Relaxed structures: MgLaScCd

A uniaxial stress strained MgLaScCd along [100]. Positive strain is tensile. Indices refer to the conventional cell of the ordered crystal (Imm2). On the cubic axes of the simpler crystal in which Mg and Cd aren't told apart, [100] is of the type <110>. The atoms and the rest of the lattice relaxed, so that the only stress is the imposed one.

MgLaScCd (F-43m), relaxed in PBEsol (our DFT code):
{"group": "F-43m", "cell": {"a": 7.426}, "sites": [["Cd", "4a", 0, 0, 0], ["La", "4d", 0.25, 0.25, 0.75], ["Mg", "4b", 0, 0, 0.5], ["Sc", "4c", 0.25, 0.25, 0.25]]}

MgLaScCd (F-43m), relaxed in r2SCAN+D3(BJ) (our DFT code):
{"group": "F-43m", "cell": {"a": 7.477}, "sites": [["Cd", "4c", 0.25, 0.25, 0.25], ["La", "4a", 0, 0, 0], ["Mg", "4d", 0.25, 0.25, 0.75], ["Sc", "4b", 0, 0, 0.5]]}

MgLaScCd (started in F-43m), relaxed in TM (VASP):
{"group": "I-4m2", "cell": {"a": 5.278, "c": 7.459}, "sites": [["Cd", "2c", 0, 0.5, 0.25], ["La", "2a", 0, 0, 0], ["Mg", "2d", 0, 0.5, 0.75], ["Sc", "2b", 0, 0, 0.5]]}

MgLaScCd (F-43m), relaxed in HSE06 (our DFT code):
{"group": "F-43m", "cell": {"a": 7.546}, "sites": [["Cd", "4c", 0.25, 0.25, 0.25], ["La", "4a", 0, 0, 0], ["Mg", "4d", 0.25, 0.25, 0.75], ["Sc", "4b", 0, 0, 0.5]]}

MgLaScCd (F-43m), relaxed in LDA (CP2K):
{"group": "F-43m", "cell": {"a": 7.377}, "sites": [["Cd", "4d", 0.25, 0.25, 0.75], ["La", "4a", 0, 0, 0], ["Mg", "4c", 0.25, 0.25, 0.25], ["Sc", "4b", 0, 0, 0.5]]}

MgLaScCd (F-43m), -1% uniaxial strain along [100], relaxed in r2SCAN (our DFT code):
{"group": "Imm2", "cell": {"a": 5.274, "b": 5.314, "c": 7.601}, "sites": [["Cd", "2b", 0, 0.5, 0.7509], ["La", "2a", 0, 0, 0], ["Mg", "2b", 0, 0.5, 0.2494], ["Sc", "2a", 0, 0, 0.4996]]}

MgLaScCd (F-43m), -1% uniaxial strain along [100], relaxed in PBEsol (our DFT code):
{"group": "Imm2", "cell": {"a": 5.197, "b": 5.233, "c": 7.503}, "sites": [["Cd", "2b", 0, 0.5, 0.7508], ["La", "2a", 0, 0, 0], ["Mg", "2b", 0, 0.5, 0.2495], ["Sc", "2a", 0, 0, 0.4997]]}

MgLaScCd (F-43m), -1% uniaxial strain along [100], relaxed in r2SCAN+D3(BJ) (our DFT code):
{"group": "Imm2", "cell": {"a": 5.234, "b": 5.271, "c": 7.548}, "sites": [["Cd", "2b", 0, 0.5, 0.7508], ["La", "2a", 0, 0, 0], ["Mg", "2b", 0, 0.5, 0.2495], ["Sc", "2a", 0, 0, 0.4997]]}

MgLaScCd (F-43m), -1% uniaxial strain along [100], relaxed in LDA (CP2K):
{"group": "Imm2", "cell": {"a": 5.164, "b": 5.202, "c": 7.449}, "sites": [["Cd", "2b", 0, 0.5, 0.7511], ["La", "2a", 0, 0, 0], ["Mg", "2b", 0, 0.5, 0.2492], ["Sc", "2a", 0, 0, 0.4997]]}

MgLaScCd (F-43m), +1% uniaxial strain along [100], relaxed in r2SCAN (our DFT code):
{"group": "Imm2", "cell": {"a": 5.342, "b": 5.381, "c": 7.471}, "sites": [["Cd", "2b", 0, 0.5, 0.249], ["La", "2a", 0, 0, 0], ["Mg", "2b", 0, 0.5, 0.7506], ["Sc", "2a", 0, 0, 0.5004]]}

MgLaScCd (F-43m), +1% uniaxial strain along [100], relaxed in PBEsol (our DFT code):
{"group": "Imm2", "cell": {"a": 5.267, "b": 5.302, "c": 7.357}, "sites": [["Cd", "2b", 0, 0.5, 0.2492], ["La", "2a", 0, 0, 0], ["Mg", "2b", 0, 0.5, 0.7505], ["Sc", "2a", 0, 0, 0.5003]]}

MgLaScCd (F-43m), +1% uniaxial strain along [100], relaxed in r2SCAN+D3(BJ) (our DFT code):
{"group": "Imm2", "cell": {"a": 5.303, "b": 5.34, "c": 7.41}, "sites": [["Cd", "2b", 0, 0.5, 0.2491], ["La", "2a", 0, 0, 0], ["Mg", "2b", 0, 0.5, 0.7505], ["Sc", "2a", 0, 0, 0.5003]]}

MgLaScCd (F-43m), +1% uniaxial strain along [100], relaxed in HSE06 (our DFT code):
{"group": "Imm2", "cell": {"a": 5.347, "b": 5.389, "c": 7.493}, "sites": [["Cd", "2b", 0, 0.5, 0.249], ["La", "2a", 0, 0, 0], ["Mg", "2b", 0, 0.5, 0.7506], ["Sc", "2a", 0, 0, 0.5003]]}

MgLaScCd (F-43m), +1% uniaxial strain along [100], relaxed in LDA (CP2K):
{"group": "Imm2", "cell": {"a": 5.231, "b": 5.268, "c": 7.309}, "sites": [["Cd", "2b", 0, 0.5, 0.2489], ["La", "2a", 0, 0, 0], ["Mg", "2b", 0, 0.5, 0.7508], ["Sc", "2a", 0, 0, 0.5003]]}

MgLaScCd (F-43m), +2% uniaxial strain along [100], relaxed in r2SCAN (our DFT code):
{"group": "Imm2", "cell": {"a": 5.356, "b": 5.434, "c": 7.409}, "sites": [["Cd", "2b", 0, 0.5, 0.248], ["La", "2a", 0, 0, 0], ["Mg", "2b", 0, 0.5, 0.7512], ["Sc", "2a", 0, 0, 0.5007]]}

MgLaScCd (F-43m), +2% uniaxial strain along [100], relaxed in PBEsol (our DFT code):
{"group": "Imm2", "cell": {"a": 5.283, "b": 5.354, "c": 7.291}, "sites": [["Cd", "2b", 0, 0.5, 0.2484], ["La", "2a", 0, 0, 0], ["Mg", "2b", 0, 0.5, 0.751], ["Sc", "2a", 0, 0, 0.5006]]}

MgLaScCd (F-43m), +2% uniaxial strain along [100], relaxed in r2SCAN+D3(BJ) (our DFT code):
{"group": "Imm2", "cell": {"a": 5.318, "b": 5.393, "c": 7.347}, "sites": [["Cd", "2b", 0, 0.5, 0.2482], ["La", "2a", 0, 0, 0.0001], ["Mg", "2b", 0, 0.5, 0.7511], ["Sc", "2a", 0, 0, 0.5006]]}

MgLaScCd (F-43m), +2% uniaxial strain along [100], relaxed in TM (VASP):
{"group": "Imm2", "cell": {"a": 5.311, "b": 5.381, "c": 7.329}, "sites": [["Cd", "2b", 0, 0.5, 0.2484], ["La", "2a", 0, 0, 0], ["Mg", "2b", 0, 0.5, 0.751], ["Sc", "2a", 0, 0, 0.5006]]}

MgLaScCd (F-43m), +2% uniaxial strain along [100], relaxed in HSE06 (our DFT code):
{"group": "Imm2", "cell": {"a": 5.358, "b": 5.443, "c": 7.443}, "sites": [["Cd", "2b", 0, 0.5, 0.248], ["La", "2a", 0, 0, 0], ["Mg", "2b", 0, 0.5, 0.7513], ["Sc", "2a", 0, 0, 0.5007]]}

MgLaScCd (F-43m), +2% uniaxial strain along [100], relaxed in LDA (CP2K):
{"group": "Imm2", "cell": {"a": 5.245, "b": 5.321, "c": 7.243}, "sites": [["Cd", "2b", 0, 0.5, 0.2479], ["La", "2a", 0, 0, 0], ["Mg", "2b", 0, 0.5, 0.7514], ["Sc", "2a", 0, 0, 0.5007]]}

MgLaScCd (F-43m), +2% uniaxial strain along [100], other dimensions held, relaxed in r2SCAN (our DFT code):
{"group": "Imm2", "cell": {"a": 5.328, "b": 5.434, "c": 7.535}, "sites": [["Cd", "2b", 0, 0.5, 0.2473], ["La", "2a", 0, 0, 0], ["Mg", "2b", 0, 0.5, 0.7517], ["Sc", "2a", 0, 0, 0.501]]}

MgLaScCd (F-43m), +2% uniaxial strain along [100], other dimensions held, relaxed in PBEsol (our DFT code):
{"group": "Imm2", "cell": {"a": 5.252, "b": 5.354, "c": 7.428}, "sites": [["Cd", "2b", 0, 0.5, 0.2476], ["La", "2a", 0, 0, 0], ["Mg", "2b", 0, 0.5, 0.7515], ["Sc", "2a", 0, 0, 0.5009]]}

MgLaScCd (F-43m), +2% uniaxial strain along [100], other dimensions held, relaxed in r2SCAN+D3(BJ) (our DFT code):
{"group": "Imm2", "cell": {"a": 5.287, "b": 5.393, "c": 7.478}, "sites": [["Cd", "2b", 0, 0.5, 0.2474], ["La", "2a", 0, 0, 0], ["Mg", "2b", 0, 0.5, 0.7516], ["Sc", "2a", 0, 0, 0.5009]]}

MgLaScCd (F-43m), +2% uniaxial strain along [100], other dimensions held, relaxed in HSE06 (our DFT code):
{"group": "Imm2", "cell": {"a": 5.336, "b": 5.443, "c": 7.547}, "sites": [["Cd", "2b", 0, 0.5, 0.2475], ["La", "2a", 0, 0, 0], ["Mg", "2b", 0, 0.5, 0.7516], ["Sc", "2a", 0, 0, 0.5009]]}

MgLaScCd (F-43m), +2% uniaxial strain along [100], other dimensions held, relaxed in LDA (CP2K):
{"group": "Imm2", "cell": {"a": 5.216, "b": 5.321, "c": 7.377}, "sites": [["Cd", "2b", 0, 0.5, 0.2471], ["La", "2a", 0, 0, 0], ["Mg", "2b", 0, 0.5, 0.7519], ["Sc", "2a", 0, 0, 0.5011]]}
